Tetragonal Eu2Cu6P5 from first principles

The starting structure is Materials Project mp-1103514.

VASP relaxed the atoms and the lattice in PBE+U, with PBE PAW potentials (P, Cu, Eu), a 520 eV cutoff, Gaussian smearing of 0.1 eV, U = 6 eV on Eu f and 7×7×7 k-points along the computed cell's own vectors. The spins are collinear and spin–orbit coupling is left out, so no moment has an orbital part. An atom's moment is the part within a sphere round it, so the atoms' moments needn't add up to the cell's. In a test, a search of spin orders like the one below ended with antiparallel spins for three in four known antiferromagnets, and with parallel ones for seven in eight ferromagnets.

Computing times, on virtual CPUs of a shared server
Method | k-points | Work | Runs | Total CPU time
PBE+U (VASP) | 7×7×7 | 1 cell of 13 atoms, relaxed | 8 | 44 h
A total includes any relaxation, mostly from another method's geometry, and further runs for band edges, spin states, other properties or references, whose cells and meshes can differ.

The PBE+U formation energy is against the pure elements, each relaxed by the same method, and has no fitted corrections. In a test on known compounds, such values lay typically 0.05 eV per atom from measured enthalpies, and over 0.18 in one case of ten. It doesn't show whether the crystal is stable against other compounds.

The crystal is tetragonal (I4/mmm). Its 13-atom cell in extended XYZ format, in Å:
13
Lattice="0 -4.0766 0 -4.0766 0 0 2.0383 -2.0383 -12.3985" pbc="T T T"
P -2.038 -2.038 0
P 0 -4.077 -2.597
P -2.038 -2.038 -9.802
P 0 -4.077 -4.908
P -2.038 -2.038 -7.491
Cu 0 -2.038 -1.299
Cu -2.038 -4.077 -1.299
Cu -2.038 -4.077 -11.1
Cu 0 -2.038 -11.1
Cu -2.038 -4.077 -6.199
Cu 0 -2.038 -6.199
Eu 0 -4.077 -8.709
Eu -2.038 -2.038 -3.69

Spin moments in μB, in the same order of atoms:
PBE+U: −0.02 −0.03 −0.03 −0.03 −0.03 −0.01 −0.01 −0.01 −0.01 −0.01 −0.01 6.69 6.69

Net spin moment of the 13-atom cell: PBE+U gives 13.87 μB
Formation energy: PBE+U gives −0.490 eV/atom
Volume: PBE+U gives 15.85 Å³ per atom

In PBE+U the state given has parallel spins, and no gap or one of under 0.1 eV. Its spins started with sizes of 7 μB on Eu. The crystal was first relaxed from a start with parallel spins, and two other patterns of signs were then tried at that geometry. The first state is the one given. The nearest other had antiparallel spins that cancel, and lay 1 meV per atom of Eu above it. So small a difference leaves the true order open. The relaxation kept the symmetry of the atoms and their starting spins. Any distortions of under 0.02 Å were then averaged out.

The measured lattice constant a is 4.0745 Å at 293 K (Charkin et al., 2012), while PBE+U gives 4.077 Å. The measured lattice constant c is 24.6132 Å at 293 K (Charkin et al., 2012), while PBE+U gives 24.797 Å.